Relaxed structures: In4Al2P3As3

One point defect at a time was put into In4Al2P3As3: As vacancy (site 1 of 3); As-on-In antisite (site 3 of 4); In vacancy (site 4 of 4). The perfect cell has 24 atoms. Its lattice was held, and the atoms relaxed.

In4Al2P3As3 (Pmm2), relaxed in r2SCAN:
{"group": "Pmm2", "cell": {"a": 4.131, "b": 4.149, "c": 17.591}, "sites": [["Al", "1b", 0, 0.5, 0.2499], ["Al", "1b", 0, 0.5, 0.5746], ["As", "1a", 0, 0, 0.3263], ["As", "1a", 0, 0, 0.6511], ["As", "1d", 0.5, 0.5, 0.8326], ["In", "1b", 0, 0.5, 0.9233], ["In", "1c", 0.5, 0, 0.0928], ["In", "1c", 0.5, 0, 0.4176], ["In", "1c", 0.5, 0, 0.7425], ["P", "1a", 0, 0, 0.0078], ["P", "1d", 0.5, 0.5, 0.1784], ["P", "1d", 0.5, 0.5, 0.5031]]}

In4Al2P3As3 (Pmm2), relaxed in r2SCAN+D3(BJ):
{"group": "Pmm2", "cell": {"a": 4.112, "b": 4.131, "c": 17.508}, "sites": [["Al", "1b", 0, 0.5, 0.2499], ["Al", "1b", 0, 0.5, 0.5745], ["As", "1a", 0, 0, 0.3262], ["As", "1a", 0, 0, 0.6509], ["As", "1d", 0.5, 0.5, 0.8326], ["In", "1b", 0, 0.5, 0.9233], ["In", "1c", 0.5, 0, 0.0929], ["In", "1c", 0.5, 0, 0.4176], ["In", "1c", 0.5, 0, 0.7425], ["P", "1a", 0, 0, 0.0079], ["P", "1d", 0.5, 0.5, 0.1785], ["P", "1d", 0.5, 0.5, 0.5031]]}

A neutral As vacancy (site 1 of 3) in In4Al2P3As3 (Pmm2), 24-atom cell, relaxed in r2SCAN:
23
Lattice="-4.1307 4.1488 0 -4.1307 -4.1488 0 4.1307 0 17.5909" pbc="T T T"
P -4.134 -4.074 0.219
P -4.134 0.055 0.214
In -6.201 0.162 1.731
In -2.067 0.162 1.731
P -1.981 -1.905 3.316
P -2.156 2.243 3.316
Al -4.134 -1.445 4.139
Al -4.134 2.451 4.936
As -4.134 0.161 5.887
In -1.783 -0.291 7.115
In -2.355 3.858 7.115
P -2.105 -2.335 8.702
P -2.032 1.814 8.702
Al -0.003 -2.322 9.959
Al -0.003 1.928 10.007
As -0.003 -0.184 11.341
As -4.134 -0.164 11.419
In -2.043 -0.085 13.011
In 2.036 -0.085 13.011
As -2.075 -2.135 14.649
As -2.062 2.013 14.649
In -0.003 -2.031 16.254
In -0.003 2.122 16.273

A neutral As vacancy (site 1 of 3) in In4Al2P3As3 (Pmm2), 24-atom cell, relaxed in PBEsol:
23
Lattice="-4.1215 4.139 0 -4.1215 -4.139 0 4.1215 0 17.4973" pbc="T T T"
P -4.125 -4.064 0.233
P -4.125 0.049 0.218
In -6.182 0.151 1.736
In -2.068 0.151 1.736
P -1.963 -1.912 3.31
P -2.165 2.227 3.31
Al -4.125 -1.434 4.114
Al -4.125 2.471 4.921
As -4.125 0.178 5.867
In -1.764 -0.292 7.06
In -2.365 3.847 7.06
P -2.102 -2.333 8.633
P -2.027 1.806 8.633
Al -0.003 -2.319 9.886
Al -0.003 1.932 9.941
As -0.003 -0.184 11.265
As -4.125 -0.16 11.361
In -2.032 -0.083 12.942
In 2.025 -0.083 12.942
As -2.072 -2.131 14.575
As -2.056 2.008 14.575
In -0.003 -2.032 16.177
In -0.003 2.12 16.202

A neutral As vacancy (site 1 of 3) in In4Al2P3As3 (Pmm2), 24-atom cell, relaxed in r2SCAN+D3(BJ):
23
Lattice="-4.1123 4.1305 0 -4.1123 -4.1305 0 4.1123 0 17.5075" pbc="T T T"
P -4.116 -4.059 0.225
P -4.116 0.05 0.216
In -6.172 0.156 1.731
In -2.06 0.156 1.731
P -1.969 -1.904 3.311
P -2.15 2.226 3.311
Al -4.116 -1.447 4.131
Al -4.116 2.45 4.919
As -4.116 0.165 5.864
In -1.763 -0.282 7.07
In -2.356 3.848 7.07
P -2.097 -2.319 8.652
P -2.022 1.812 8.652
Al -0.003 -2.311 9.902
Al -0.003 1.926 9.953
As -0.003 -0.183 11.277
As -4.116 -0.161 11.363
In -2.031 -0.084 12.946
In 2.025 -0.084 12.946
As -2.067 -2.127 14.579
As -2.052 2.003 14.579
In -0.003 -2.026 16.179
In -0.003 2.112 16.2

A neutral As-on-In antisite (site 3 of 4) in In4Al2P3As3 (Pmm2), 24-atom cell, relaxed in r2SCAN:
24
Lattice="-4.1307 4.1488 0 -4.1307 -4.1488 0 4.1307 0 17.5909" pbc="T T T"
P -4.126 0 0.15
P -0.004 0 0.15
In -6.196 0 1.637
In -2.065 0 1.651
P -2.065 -2.078 3.146
P -2.065 2.078 3.146
Al -4.131 -2.074 4.399
Al -4.131 2.074 4.399
As -4.128 0 5.738
As -0.002 0 5.738
In -6.196 0 7.337
In -2.065 0 7.342
P -2.065 -2.074 8.843
P -2.065 2.074 8.843
Al 0 -2.074 10.092
Al 0 2.074 10.092
As -4.137 0 11.437
As 0.006 0 11.437
In -2.065 0 13.062
As 2.065 0 13.057
As -2.065 -2.087 14.648
As -2.065 2.087 14.648
In 0 -2.074 16.254
In 0 2.074 16.254

A neutral As-on-In antisite (site 3 of 4) in In4Al2P3As3 (Pmm2), 24-atom cell, relaxed in PBEsol:
24
Lattice="-4.1215 4.139 0 -4.1215 -4.139 0 4.1215 0 17.4973" pbc="T T T"
P -4.117 0 0.149
P -0.004 0 0.149
In -6.182 0 1.625
In -2.061 0 1.64
P -2.061 -2.074 3.122
P -2.061 2.074 3.122
Al -4.122 -2.07 4.37
Al -4.122 2.07 4.37
As -4.119 0 5.709
As -0.002 0 5.709
In -6.182 0 7.301
In -2.061 0 7.306
P -2.061 -2.069 8.795
P -2.061 2.069 8.795
Al 0 -2.07 10.037
Al 0 2.07 10.037
As -4.135 0 11.384
As 0.014 0 11.384
In -2.061 0 12.995
As 2.061 0 12.991
As -2.061 -2.088 14.569
As -2.061 2.088 14.569
In 0 -2.07 16.17
In 0 2.07 16.17

A neutral As-on-In antisite (site 3 of 4) in In4Al2P3As3 (Pmm2), 24-atom cell, relaxed in r2SCAN+D3(BJ):
24
Lattice="-4.1123 4.1305 0 -4.1123 -4.1305 0 4.1123 0 17.5075" pbc="T T T"
P -4.107 0 0.15
P -0.005 0 0.15
In -6.168 0 1.63
In -2.056 0 1.645
P -2.056 -2.07 3.132
P -2.056 2.07 3.132
Al -4.112 -2.065 4.378
Al -4.112 2.065 4.378
As -4.11 0 5.71
As -0.003 0 5.71
In -6.168 0 7.303
In -2.056 0 7.309
P -2.056 -2.065 8.803
P -2.056 2.065 8.803
Al 0 -2.065 10.044
Al 0 2.065 10.044
As -4.119 0 11.381
As 0.006 0 11.381
In -2.056 0 12.999
As 2.056 0 12.993
As -2.056 -2.079 14.577
As -2.056 2.079 14.577
In 0 -2.065 16.177
In 0 2.065 16.177

A neutral In vacancy (site 4 of 4) in In4Al2P3As3 (Pmm2), 24-atom cell, relaxed in r2SCAN:
23
Lattice="-4.1307 4.1488 0 -4.1307 -4.1488 0 4.1307 0 17.5909" pbc="T T T"
In -6.396 0.024 1.397
In -2.265 -0.025 1.397
P -2.105 2.074 2.928
P -2.12 -2.075 2.963
Al -4.153 -2.075 4.269
Al -4.129 2.074 4.258
As -4.043 0.001 5.653
As 0.088 -0.003 5.653
In -6.071 0.013 7.318
In -1.94 -0.014 7.318
P -1.817 2.074 8.849
P -1.812 -2.075 8.884
Al 0.315 -2.075 10.195
Al 0.259 2.074 10.175
As -3.741 -0.019 11.587
As 0.39 0.018 11.587
In -1.636 -0.161 13.277
In 2.494 0.16 13.277
As -1.94 2.074 14.761
In -0.48 -2.075 15.609
As 0.071 2.074 16.214
P -0.234 0.023 17.419
P 3.897 -0.024 17.419

A neutral In vacancy (site 4 of 4) in In4Al2P3As3 (Pmm2), 24-atom cell, relaxed in PBEsol:
23
Lattice="-4.1215 4.139 0 -4.1215 -4.139 0 4.1215 0 17.4973" pbc="T T T"
In -6.376 0.029 1.381
In -2.255 -0.031 1.381
P -2.113 -2.07 2.941
P -2.098 2.069 2.894
Al -4.149 -2.07 4.238
Al -4.119 2.069 4.225
As -4.029 0.002 5.624
As 0.093 -0.003 5.624
In -6.055 0.016 7.282
In -1.934 -0.017 7.282
P -1.813 -2.07 8.843
P -1.819 2.069 8.798
Al 0.308 -2.07 10.146
Al 0.246 2.069 10.124
As -3.732 -0.018 11.54
As 0.39 0.017 11.54
In -1.634 -0.163 13.22
In 2.487 0.162 13.22
As -1.952 2.069 14.69
In -0.497 -2.07 15.535
As 0.091 2.069 16.11
P -0.224 0.021 17.32
P 3.898 -0.022 17.32

A neutral In vacancy (site 4 of 4) in In4Al2P3As3 (Pmm2), 24-atom cell, relaxed in r2SCAN+D3(BJ):
23
Lattice="-4.1123 4.1305 0 -4.1123 -4.1305 0 4.1123 0 17.5075" pbc="T T T"
In -6.369 0.029 1.386
In -2.256 -0.03 1.386
P -2.108 -2.066 2.949
P -2.094 2.065 2.907
Al -4.136 -2.066 4.246
Al -4.109 2.065 4.235
As -4.023 0.002 5.626
As 0.089 -0.003 5.626
In -6.045 0.014 7.286
In -1.932 -0.015 7.286
P -1.802 -2.066 8.849
P -1.808 2.065 8.809
Al 0.256 2.065 10.132
Al 0.314 -2.066 10.153
As -3.721 -0.019 11.538
As 0.391 0.018 11.538
In -1.627 -0.164 13.223
In 2.485 0.162 13.223
As -1.938 2.065 14.693
In -0.493 -2.066 15.52
As 0.079 2.065 16.128
P -0.232 0.019 17.331
P 3.88 -0.02 17.331
